LaBi3Sc2Al2O12 (P-4)

LaBi3Sc2Al2O12 was modelled from La2ScAlO6 (I4/m; itself made from LaAlO3 by substitution) by replacing 75% of the La by Bi in an ordered pattern.

VASP relaxed the cell in PBEsol, with PBE PAW potentials (O, Al, Sc_sv, La, Bi_d), a 520 eV cutoff, Gaussian smearing of 0.02 eV. A copy was also relaxed with the machine-learned potential SevenNet-0.

Computing times, on virtual CPUs of a shared server
Method | k-points | One run
PBEsol (VASP) | 4×4×3 | 5.6 min on 1 CPU
SevenNet-0 | n/a | 1.4 s on 1 CPU
One run is the wall time to compute the 20-atom cell from scratch, at fixed geometry with those k-points, plus any analysis of its bands, orbitals and charges, which differs between methods.

A machine-learned potential finds that this structure, once disturbed, distorts and gains at least 46 meV per atom. Spin-orbit coupling is left out of the properties listed below, though the crystal holds Bi.

The crystal is tetragonal (P-4). Its primitive cell in fractional coordinates:
a, b, c = 5.475, 5.475, 7.847 Å; α, β, γ = 90°, 90°, 90°
O 0.1783 0.7005 0.4979
O 0.678 0.1992 0.9983
O 0.322 0.8008 0.9983
O 0.8217 0.2995 0.4979
O 0.7995 0.6783 0.0021
O 0.3008 0.178 0.5017
O 0.6992 0.822 0.5017
O 0.2005 0.3217 0.0021
O 0 0 0.7384
O 0.5 0.5 0.2402
O 0 0 0.2598
O 0.5 0.5 0.7616
Al 0 0 0.4999
Al 0.5 0.5 0.0001
Sc 0 0 0.998
Sc 0.5 0.5 0.502
Bi 0 0.5 0.25
Bi 0.5 0 0.75
Bi 0 0.5 0.75
La 0.5 0 0.25

Property | PBEsol | SevenNet-0
Band gap (eV) | 1.89 | n/a
Formation energy (eV/atom) | −2.582 | −2.498
Volume per atom (Å³) | 11.76 | 12.13
Harmonic-mean electron mass (m_e) | 0.392 | n/a

In PBEsol the gap is indirect; the valence edge is mainly O p; the conduction edge is mainly Bi p.

At 0 K, SevenNet-0 finds it unstable, with imaginary vibration at the zone centre (down to 186i cm⁻¹).